Relaxed structures from a DFT study of interstitial Ag in La2O3 (P-3m1)

They can include metastable forms and reference structures, such as a clean host or a free molecule. Learned potentials proposed many of the starting structures, and made any amorphous part.

A periodic cell (AgLa24O36, net moment 1 μB), relaxed in DD-RSH-CAM:
61
Lattice="7.8705 0 -6.1266 -3.9353 6.8161 -6.1266 3.9353 6.8161 6.1266" pbc="T T T"
Ag 3.938 6.819 -9.193
O 1.9 5.623 -8.257
O 5.988 5.653 -8.255
O 3.917 9.177 -8.253
La 3.95 4.435 -7.597
La 1.864 7.999 -7.596
La 5.996 8.022 -7.598
O 5.905 3.411 -6.128
O 0.001 6.819 -6.128
O 5.904 10.225 -6.129
O 3.938 6.815 -6.007
La 7.857 2.387 -4.662
La -1.862 5.637 -4.661
La 5.813 12.429 -4.66
La 3.903 2.256 -4.598
La 2.005 5.707 -4.619
La 5.862 5.699 -4.62
La 3.94 9.044 -4.62
La 0.003 9.128 -4.595
La 7.901 9.069 -4.597
O 5.82 1.166 -4.003
O 0.052 4.538 -3.973
O 3.931 4.529 -3.96
O 7.852 4.593 -3.973
O -1.9 8.013 -4.001
O 1.958 7.964 -3.96
O 5.919 7.956 -3.96
O 3.903 11.32 -3.976
O 7.891 11.274 -4.004
O 0.004 2.289 -2.17
O 3.884 2.28 -2.157
O 1.988 5.708 -2.189
O 5.871 5.686 -2.19
O 9.824 5.678 -2.17
O 7.891 9.043 -2.156
O 0.034 9.132 -2.155
O 3.949 9.059 -2.191
O 1.979 12.489 -2.17
La 1.931 1.114 -1.511
La 0.033 4.562 -1.533
La 3.926 4.555 -1.525
La 7.841 4.566 -1.533
La 5.901 7.94 -1.524
La 9.879 7.935 -1.511
La 1.982 7.958 -1.524
La 3.933 11.325 -1.534
La -0.002 11.407 -1.51
O 5.827 3.396 -0.031
O 1.919 3.465 0.027
O 7.848 6.747 0.027
O 3.937 6.818 -0.002
O 0.025 6.889 -0.031
O 2.044 10.241 0.028
O 5.951 10.17 -0.03
La 1.972 5.695 1.521
La 5.89 5.679 1.52
La 3.945 9.08 1.521
O 3.923 4.578 2.187
O 2 7.948 2.187
O 5.883 7.928 2.186
O 3.934 6.819 6.003

A periodic cell (AgLa24O36, charge -1), relaxed in DD-RSH-CAM:
61
Lattice="7.8705 0 -6.1266 -3.9353 6.8161 -6.1266 3.9353 6.8161 6.1266" pbc="T T T"
O 2.02 5.629 -8.393
O 4.063 8.937 -8.386
O 5.752 5.648 -8.118
La 3.884 4.482 -7.668
La 2.002 7.851 -7.72
La 5.702 7.973 -7.104
O 0.364 6.711 -6.264
O 3.763 6.864 -6.112
O 5.459 10.407 -6.105
O 5.848 3.302 -6.013
O 7.886 6.495 -5.947
O -2.084 7.944 -5.249
La 0.016 9.268 -5.165
La 7.767 2.22 -4.683
La 5.826 12.462 -4.659
La 3.91 2.298 -4.599
La -1.951 5.628 -4.597
La 5.942 5.594 -4.615
La 1.964 5.867 -4.592
La 7.938 9.062 -4.648
La 3.873 9.235 -4.522
O 5.893 7.971 -4.22
O 7.885 11.318 -4.052
O 7.825 4.408 -3.953
O 3.895 4.559 -3.973
O 5.838 1.118 -3.946
O 0.066 4.583 -3.865
O 1.942 8.221 -3.942
O 3.815 11.46 -3.845
Ag -0.283 7.492 -3.009
O 5.908 5.747 -2.277
O 9.728 5.662 -2.273
O 2.042 5.882 -2.202
O 7.85 9.049 -2.184
O -0.008 2.31 -2.069
O 4.001 9.124 -2.149
O 1.871 12.537 -2.073
O 3.926 2.303 -2.01
La 7.811 4.49 -1.554
La 3.905 4.68 -1.604
La 1.921 1.146 -1.49
La 0.05 4.672 -1.505
La 9.819 7.912 -1.546
La 5.926 7.953 -1.509
La -0.121 11.428 -1.493
La 3.949 11.434 -1.455
La 2.077 8.071 -1.406
O 0.009 9.202 -0.898
O 2.067 3.812 -0.116
O 11.353 6.629 -0.128
O 3.987 6.839 -0.058
O 5.931 3.532 -0.042
O 7.766 6.821 -0.005
O 5.944 10.183 0
O 2.369 10.408 0.15
La 1.908 5.645 1.494
La 5.848 5.722 1.563
La 3.985 9.189 1.566
O 2.022 7.979 2.111
O 3.926 4.404 2.214
O 5.911 7.966 2.182

A periodic cell (AgLa24O36, charge +2, atomic moments summing to 0.9 μB), relaxed in r2SCAN:
61
Lattice="7.8705 0 -6.1266 -3.9353 6.8161 -6.1266 3.9353 6.8161 6.1266" pbc="T T T"
Ag 3.937 6.816 -9.187
O 2.132 5.776 -8.306
O 3.907 8.966 -8.286
O 5.916 5.694 -8.218
La 4.001 4.414 -7.462
La 1.82 8.049 -7.49
La 6.019 7.99 -7.445
O 2.026 3.423 -6.182
O 5.907 3.409 -6.125
O 0.002 6.817 -6.124
O 5.906 10.225 -6.125
O 3.965 6.833 -5.95
La 7.808 2.403 -4.787
La -1.817 5.584 -4.758
La 5.791 12.459 -4.804
La 3.933 2.241 -4.574
La 2.026 5.709 -4.593
La 5.876 5.724 -4.583
La -0.084 9.085 -4.561
La 3.925 9.053 -4.585
La 7.9 9.135 -4.562
O 5.894 1.123 -4.029
O 0.056 4.536 -3.967
O 7.848 4.549 -3.965
O 3.963 11.352 -3.95
O 7.901 11.482 -3.962
O 3.947 4.522 -3.944
O -2.129 7.857 -3.941
O 1.921 7.986 -3.949
O 5.938 7.989 -3.932
O -0.01 2.295 -2.18
O 3.883 2.278 -2.158
O 9.808 5.643 -2.191
O 1.98 5.712 -2.152
O 5.897 5.675 -2.161
O -0.024 9.097 -2.172
O 3.949 9.097 -2.152
O 7.897 9.086 -2.16
O 2.019 12.465 -2.174
La 7.845 4.496 -1.563
La 0.006 4.575 -1.552
La 4.022 11.364 -1.562
La 1.912 1.109 -1.532
La 3.925 4.563 -1.492
La 5.912 7.939 -1.491
La 9.868 7.909 -1.54
La 1.977 7.975 -1.496
La 0.014 11.396 -1.536
O 5.854 3.365 -0.033
O 7.864 6.717 -0.003
O 3.939 6.816 0.002
O 0.011 6.916 0.007
O 2.019 10.267 0.036
O 1.911 3.393 0.059
La 1.963 5.691 1.494
La 5.897 5.658 1.498
La 3.95 9.068 1.495
O 3.926 4.534 2.156
O 5.894 7.922 2.156
O 1.977 7.957 2.165
O 3.909 6.802 5.957
